Relaxed structures: TiNbN2

A uniaxial stress strained TiNbN2 along [110]. Positive strain is tensile. Indices refer to the conventional cell of the ordered crystal (P4/mmm). On the cubic axes of the simpler crystal in which Ti and Nb aren't told apart, [110] is of the type <100>. The atoms and the rest of the lattice relaxed, so that the only stress is the imposed one.

TiNbN2 (P4/mmm), -1% uniaxial strain along [110], relaxed in PBE (GPAW):
{"group": "Cmmm", "cell": {"a": 4.297, "b": 4.348, "c": 4.341}, "sites": [["N", "2b", 0, 0.5, 0], ["N", "2d", 0, 0, 0.5], ["Nb", "2a", 0, 0, 0], ["Ti", "2c", 0, 0.5, 0.5]]}

TiNbN2 (P4/mmm), -0.5% uniaxial strain along [110], relaxed in PBE (GPAW):
{"group": "Cmmm", "cell": {"a": 4.319, "b": 4.344, "c": 4.338}, "sites": [["N", "2b", 0, 0.5, 0], ["N", "2d", 0, 0, 0.5], ["Nb", "2a", 0, 0, 0], ["Ti", "2c", 0, 0.5, 0.5]]}

TiNbN2 (P4/mmm), +0.5% uniaxial strain along [110], relaxed in PBE (GPAW):
{"group": "Cmmm", "cell": {"a": 4.338, "b": 4.363, "c": 4.331}, "sites": [["N", "2b", 0, 0.5, 0], ["N", "2d", 0, 0, 0.5], ["Nb", "2a", 0, 0, 0], ["Ti", "2c", 0, 0.5, 0.5]]}

TiNbN2 (P4/mmm), +1% uniaxial strain along [110], relaxed in PBE (GPAW):
{"group": "Cmmm", "cell": {"a": 4.334, "b": 4.384, "c": 4.328}, "sites": [["N", "2b", 0, 0.5, 0], ["N", "2d", 0, 0, 0.5], ["Nb", "2a", 0, 0, 0], ["Ti", "2c", 0, 0.5, 0.5]]}

TiNbN2 (P4/mmm), +1% uniaxial strain along [110], other dimensions held, relaxed in PBE (GPAW):
{"group": "Cmmm", "cell": {"a": 4.341, "b": 4.384, "c": 4.335}, "sites": [["N", "2b", 0, 0.5, 0], ["N", "2d", 0, 0, 0.5], ["Nb", "2a", 0, 0, 0], ["Ti", "2c", 0, 0.5, 0.5]]}
